Relaxed structures: Ti2GeN

In Ti2GeN, every Ti atom was replaced by Zr, Mo or Hf. Each began in the structure of Ti2GeN, and the atoms and the lattice relaxed within its symmetry.

Ti2GeN (P63/mmc), relaxed in AM05 (Quantum ESPRESSO):
{"group": "P6_3/mmc", "cell": {"a": 2.992, "c": 12.852}, "sites": [["Ge", "2c", "1/3", "2/3", 0.25], ["N", "2a", 0, 0, 0], ["Ti", "4f", "1/3", "2/3", 0.589]]}

Ti2GeN (P63/mmc), relaxed in TM (VASP):
{"group": "P6_3/mmc", "cell": {"a": 3.001, "c": 12.929}, "sites": [["Ge", "2c", "1/3", "2/3", 0.25], ["N", "2a", 0, 0, 0], ["Ti", "4f", "1/3", "2/3", 0.5902]]}

Ti2GeN (P63/mmc), relaxed in r2SCAN+rVV10 (VASP):
{"group": "P6_3/mmc", "cell": {"a": 3.02, "c": 12.878}, "sites": [["Ge", "2c", "1/3", "2/3", 0.25], ["N", "2a", 0, 0, 0], ["Ti", "4f", "1/3", "2/3", 0.5898]]}

Ti2GeN (P63/mmc), relaxed in HSE03+SOC (our DFT code):
{"group": "P6_3/mmc", "cell": {"a": 3.007, "c": 12.857}, "sites": [["Ge", "2c", "1/3", "2/3", 0.25], ["N", "2a", 0, 0, 0], ["Ti", "4f", "1/3", "2/3", 0.5891]]}

Ti2GeN (P63/mmc), relaxed in HSE06 (our DFT code):
{"group": "P6_3/mmc", "cell": {"a": 3.002, "c": 12.856}, "sites": [["Ge", "2c", "1/3", "2/3", 0.25], ["N", "2a", 0, 0, 0], ["Ti", "4f", "1/3", "2/3", 0.5893]]}

Ti2GeN (P63/mmc), relaxed in WC (SIESTA):
{"group": "P6_3/mmc", "cell": {"a": 3.015, "c": 12.888}, "sites": [["Ge", "2c", "1/3", "2/3", 0.25], ["N", "2a", 0, 0, 0], ["Ti", "4f", "1/3", "2/3", 0.5887]]}

Zr2GeN (P63/mmc), relaxed in PBEsol (our DFT code):
{"group": "P6_3/mmc", "cell": {"a": 3.244, "c": 13.589}, "sites": [["Ge", "2c", "1/3", "2/3", 0.25], ["N", "2a", 0, 0, 0], ["Zr", "4f", "1/3", "2/3", 0.5922]]}

Zr2GeN (P63/mmc), relaxed in TM (VASP):
{"group": "P6_3/mmc", "cell": {"a": 3.264, "c": 13.588}, "sites": [["Ge", "2c", "1/3", "2/3", 0.25], ["N", "2a", 0, 0, 0], ["Zr", "4f", "1/3", "2/3", 0.593]]}

Zr2GeN (P63/mmc), relaxed in r2SCAN+rVV10 (VASP):
{"group": "P6_3/mmc", "cell": {"a": 3.282, "c": 13.539}, "sites": [["Ge", "2c", "1/3", "2/3", 0.25], ["N", "2a", 0, 0, 0], ["Zr", "4f", "1/3", "2/3", 0.593]]}

Zr2GeN (P63/mmc), relaxed in HSE03+SOC (our DFT code):
{"group": "P6_3/mmc", "cell": {"a": 3.272, "c": 13.531}, "sites": [["Ge", "2c", "1/3", "2/3", 0.25], ["N", "2a", 0, 0, 0], ["Zr", "4f", "1/3", "2/3", 0.5925]]}

Zr2GeN (P63/mmc), relaxed in HSE06 (our DFT code):
{"group": "P6_3/mmc", "cell": {"a": 3.27, "c": 13.519}, "sites": [["Ge", "2c", "1/3", "2/3", 0.25], ["N", "2a", 0, 0, 0], ["Zr", "4f", "1/3", "2/3", 0.5925]]}

Mo2GeN (P63/mmc), relaxed in r2SCAN (our DFT code) (doubtful: two programs disagree under PBEsol):
{"group": "P6_3/mmc", "cell": {"a": 2.933, "c": 13.665}, "sites": [["Ge", "2c", "1/3", "2/3", 0.25], ["Mo", "4f", "1/3", "2/3", 0.5983], ["N", "2a", 0, 0, 0]]}

Mo2GeN (P63/mmc), relaxed in PBEsol (our DFT code) (doubtful: it relaxed to a cell whose proportions differ from the given one's by over 8%):
{"group": "P6_3/mmc", "cell": {"a": 3.016, "c": 12.914}, "sites": [["Ge", "2c", "1/3", "2/3", 0.25], ["Mo", "4f", "1/3", "2/3", 0.5926], ["N", "2a", 0, 0, 0]]}

Mo2GeN (P63/mmc), relaxed in TM (VASP):
{"group": "P6_3/mmc", "cell": {"a": 2.924, "c": 13.705}, "sites": [["Ge", "2c", "1/3", "2/3", 0.25], ["Mo", "4f", "1/3", "2/3", 0.5982], ["N", "2a", 0, 0, 0]]}

Mo2GeN (P63/mmc), relaxed in r2SCAN+rVV10 (VASP):
{"group": "P6_3/mmc", "cell": {"a": 2.933, "c": 13.637}, "sites": [["Ge", "2c", "1/3", "2/3", 0.25], ["Mo", "4f", "1/3", "2/3", 0.5983], ["N", "2a", 0, 0, 0]]}

Mo2GeN (P63/mmc), relaxed in HSE03+SOC (our DFT code):
{"group": "P6_3/mmc", "cell": {"a": 2.876, "c": 13.998}, "sites": [["Ge", "2c", "1/3", "2/3", 0.25], ["Mo", "4f", "1/3", "2/3", 0.5972], ["N", "2a", 0, 0, 0]]}

Mo2GeN (P63/mmc), relaxed in HSE06 (our DFT code):
{"group": "P6_3/mmc", "cell": {"a": 2.863, "c": 14.082}, "sites": [["Ge", "2c", "1/3", "2/3", 0.25], ["Mo", "4f", "1/3", "2/3", 0.5972], ["N", "2a", 0, 0, 0]]}

Hf2GeN (P63/mmc), relaxed in PBEsol (our DFT code):
{"group": "P6_3/mmc", "cell": {"a": 3.206, "c": 13.399}, "sites": [["Ge", "2c", "1/3", "2/3", 0.25], ["Hf", "4f", "1/3", "2/3", 0.5929], ["N", "2a", 0, 0, 0]]}

Hf2GeN (P63/mmc), relaxed in AM05 (Quantum ESPRESSO):
{"group": "P6_3/mmc", "cell": {"a": 3.198, "c": 13.407}, "sites": [["Ge", "2c", "1/3", "2/3", 0.25], ["Hf", "4f", "1/3", "2/3", 0.5929], ["N", "2a", 0, 0, 0]]}

Hf2GeN (P63/mmc), relaxed in TM (VASP):
{"group": "P6_3/mmc", "cell": {"a": 3.209, "c": 13.405}, "sites": [["Ge", "2c", "1/3", "2/3", 0.25], ["Hf", "4f", "1/3", "2/3", 0.5934], ["N", "2a", 0, 0, 0]]}

Hf2GeN (P63/mmc), relaxed in r2SCAN+rVV10 (VASP):
{"group": "P6_3/mmc", "cell": {"a": 3.224, "c": 13.35}, "sites": [["Ge", "2c", "1/3", "2/3", 0.25], ["Hf", "4f", "1/3", "2/3", 0.5933], ["N", "2a", 0, 0, 0]]}

Hf2GeN (P63/mmc), relaxed in HSE03+SOC (our DFT code):
{"group": "P6_3/mmc", "cell": {"a": 3.237, "c": 13.381}, "sites": [["Ge", "2c", "1/3", "2/3", 0.25], ["Hf", "4f", "1/3", "2/3", 0.5931], ["N", "2a", 0, 0, 0]]}

Hf2GeN (P63/mmc), relaxed in WC (SIESTA):
{"group": "P6_3/mmc", "cell": {"a": 3.218, "c": 13.408}, "sites": [["Ge", "2c", "1/3", "2/3", 0.25], ["Hf", "4f", "1/3", "2/3", 0.5928], ["N", "2a", 0, 0, 0]]}

Hf2GeN (P63/mmc), held on the lattice of Ti2GeN, relaxed in r2SCAN (our DFT code):
{"group": "P6_3/mmc", "cell": {"a": 3.024, "c": 12.881}, "sites": [["Ge", "2c", "1/3", "2/3", 0.25], ["Hf", "4f", "1/3", "2/3", 0.5966], ["N", "2a", 0, 0, 0]]}

Hf2GeN (P63/mmc), held on the lattice of Ti2GeN, relaxed in PBEsol (our DFT code):
{"group": "P6_3/mmc", "cell": {"a": 2.997, "c": 12.849}, "sites": [["Ge", "2c", "1/3", "2/3", 0.25], ["Hf", "4f", "1/3", "2/3", 0.5963], ["N", "2a", 0, 0, 0]]}

Hf2GeN (P63/mmc), held on the lattice of Ti2GeN, relaxed in TM (VASP):
{"group": "P6_3/mmc", "cell": {"a": 3.0, "c": 12.935}, "sites": [["Ge", "2c", "1/3", "2/3", 0.25], ["Hf", "4f", "1/3", "2/3", 0.5965], ["N", "2a", 0, 0, 0]]}

Hf2GeN (P63/mmc), held on the lattice of Ti2GeN, relaxed in r2SCAN+rVV10 (VASP):
{"group": "P6_3/mmc", "cell": {"a": 3.02, "c": 12.881}, "sites": [["Ge", "2c", "1/3", "2/3", 0.25], ["Hf", "4f", "1/3", "2/3", 0.5963], ["N", "2a", 0, 0, 0]]}

Hf2GeN (P63/mmc), held on the lattice of Ti2GeN, relaxed in HSE03+SOC (our DFT code):
{"group": "P6_3/mmc", "cell": {"a": 3.008, "c": 12.855}, "sites": [["Ge", "2c", "1/3", "2/3", 0.25], ["Hf", "4f", "1/3", "2/3", 0.5962], ["N", "2a", 0, 0, 0]]}

Hf2GeN (P63/mmc), held on the lattice of Ti2GeN, relaxed in HSE06 (our DFT code):
{"group": "P6_3/mmc", "cell": {"a": 3.003, "c": 12.855}, "sites": [["Ge", "2c", "1/3", "2/3", 0.25], ["Hf", "4f", "1/3", "2/3", 0.5963], ["N", "2a", 0, 0, 0]]}
